Relaxed structures: Mg3Pd4Al2

One point defect at a time was put into Mg3Pd4Al2: Mg vacancy (8-fold site); Mg-on-Al antisite; Al-on-Pd antisite (8-fold site). The perfect cell has 36 atoms. Its lattice was held, and the atoms relaxed.

A neutral Mg vacancy (8-fold site) in Mg3Pd4Al2 (P-3m1), 36-atom cell, relaxed in r2SCAN:
{"group": "P-3m1", "cell": {"a": 8.741, "c": 8.376}, "sites": [["Al", "2d", "1/3", "2/3", 0.2024], ["Al", "6i", 0.1656, 0.3311, 0.793], ["Mg", "2d", "1/3", "2/3", 0.5689], ["Mg", "3e", 0, 0.5, 0], ["Mg", "6i", 0.1653, 0.3305, 0.422], ["Pd", "2c", 0, 0, 0.306], ["Pd", "2d", "1/3", "2/3", 0.8885], ["Pd", "6i", 0.0003, 0.5002, 0.3213], ["Pd", "6i", 0.1633, 0.3265, 0.1038]]}

A neutral Mg vacancy (8-fold site) in Mg3Pd4Al2 (P-3m1), 36-atom cell, relaxed in PBEsol:
{"group": "P-3m1", "cell": {"a": 8.709, "c": 8.352}, "sites": [["Al", "2d", "1/3", "2/3", 0.2015], ["Al", "6i", 0.1654, 0.3308, 0.7939], ["Mg", "2d", "1/3", "2/3", 0.568], ["Mg", "3e", 0, 0.5, 0], ["Mg", "6i", 0.1652, 0.3304, 0.4227], ["Pd", "2c", 0, 0, 0.3056], ["Pd", "2d", "1/3", "2/3", 0.8877], ["Pd", "6i", 0.0004, 0.5002, 0.3215], ["Pd", "6i", 0.163, 0.326, 0.1041]]}

A neutral Mg-on-Al antisite in Mg3Pd4Al2 (P-3m1), 36-atom cell, relaxed in r2SCAN:
{"group": "P3m1", "cell": {"a": 8.741, "c": 8.376}, "sites": [["Al", "1a", 0, 0, 0.2074], ["Al", "3d", 0.0003, 0.5002, 0.2085], ["Al", "3d", 0.3332, 0.1666, 0.792], ["Mg", "1a", 0, 0, 0.5686], ["Mg", "1b", "1/3", "2/3", 0.4235], ["Mg", "1b", "1/3", "2/3", 0.7891], ["Mg", "1c", "2/3", "1/3", 0.0031], ["Mg", "3d", 0.1671, 0.3342, 0.9991], ["Mg", "3d", 0.3345, 0.1672, 0.4265], ["Mg", "3d", 0.5001, 0.0001, 0.575], ["Pd", "1a", 0, 0, 0.8915], ["Pd", "1b", "1/3", "2/3", 0.1132], ["Pd", "1c", "2/3", "1/3", 0.3221], ["Pd", "1c", "2/3", "1/3", 0.678], ["Pd", "3d", 0.162, 0.324, 0.6755], ["Pd", "3d", 0.1662, 0.3324, 0.3212], ["Pd", "3d", 0.3321, 0.1661, 0.1087], ["Pd", "3d", 0.504, 0.008, 0.8946]]}

A neutral Mg-on-Al antisite in Mg3Pd4Al2 (P-3m1), 36-atom cell, relaxed in PBEsol:
{"group": "P3m1", "cell": {"a": 8.709, "c": 8.352}, "sites": [["Al", "1a", 0, 0, 0.7939], ["Al", "3d", 0.1666, 0.3332, 0.2072], ["Al", "3d", 0.5001, 0.0002, 0.7919], ["Mg", "1a", 0, 0, 0.4331], ["Mg", "1b", "1/3", "2/3", 0.9965], ["Mg", "1c", "2/3", "1/3", 0.2105], ["Mg", "1c", "2/3", "1/3", 0.5752], ["Mg", "3d", 0.1673, 0.3346, 0.5724], ["Mg", "3d", 0.3346, 0.1673, 0.0014], ["Mg", "3d", 0.5001, 0.0002, 0.4253], ["Pd", "1a", 0, 0, 0.1096], ["Pd", "1b", "1/3", "2/3", 0.322], ["Pd", "1b", "1/3", "2/3", 0.6773], ["Pd", "1c", "2/3", "1/3", 0.8858], ["Pd", "3d", 0.0083, 0.5041, 0.1057], ["Pd", "3d", 0.166, 0.3321, 0.8907], ["Pd", "3d", 0.3237, 0.1618, 0.3252], ["Pd", "3d", 0.3323, 0.1661, 0.6788]]}

A neutral Al-on-Pd antisite (8-fold site) in Mg3Pd4Al2 (P-3m1), 36-atom cell, relaxed in r2SCAN:
{"group": "P3m1", "cell": {"a": 8.741, "c": 8.376}, "sites": [["Al", "1a", 0, 0, 0.2091], ["Al", "1b", "1/3", "2/3", 0.1347], ["Al", "1b", "1/3", "2/3", 0.7996], ["Al", "3d", 0.3334, 0.1667, 0.7895], ["Al", "3d", 0.5063, 0.0126, 0.2083], ["Mg", "1a", 0, 0, 0.5804], ["Mg", "1b", "1/3", "2/3", 0.4564], ["Mg", "1c", "2/3", "1/3", 0.9999], ["Mg", "3d", 0.166, 0.332, 0.9953], ["Mg", "3d", 0.3244, 0.1622, 0.4226], ["Mg", "3d", 0.5043, 0.0085, 0.5717], ["Pd", "1a", 0, 0, 0.894], ["Pd", "1c", "2/3", "1/3", 0.327], ["Pd", "1c", "2/3", "1/3", 0.6799], ["Pd", "3d", 0.1687, 0.3374, 0.674], ["Pd", "3d", 0.174, 0.3479, 0.3156], ["Pd", "3d", 0.3319, 0.166, 0.1056], ["Pd", "3d", 0.5008, 0.0015, 0.8904]]}

A neutral Al-on-Pd antisite (8-fold site) in Mg3Pd4Al2 (P-3m1), 36-atom cell, relaxed in PBEsol:
{"group": "P3m1", "cell": {"a": 8.709, "c": 8.352}, "sites": [["Al", "1a", 0, 0, 0.7915], ["Al", "1c", "2/3", "1/3", 0.1968], ["Al", "1c", "2/3", "1/3", 0.8589], ["Al", "3d", 0.0142, 0.5071, 0.7934], ["Al", "3d", 0.1665, 0.333, 0.2103], ["Mg", "1a", 0, 0, 0.4193], ["Mg", "1b", "1/3", "2/3", 0.0003], ["Mg", "1c", "2/3", "1/3", 0.5378], ["Mg", "3d", 0.0097, 0.5049, 0.4309], ["Mg", "3d", 0.1616, 0.3232, 0.5774], ["Mg", "3d", 0.3334, 0.1667, 0.0043], ["Pd", "1a", 0, 0, 0.1057], ["Pd", "1b", "1/3", "2/3", 0.3203], ["Pd", "1b", "1/3", "2/3", 0.6719], ["Pd", "3d", 0.0029, 0.5015, 0.1123], ["Pd", "3d", 0.1657, 0.3314, 0.8946], ["Pd", "3d", 0.3381, 0.1691, 0.326], ["Pd", "3d", 0.3491, 0.1746, 0.6834]]}
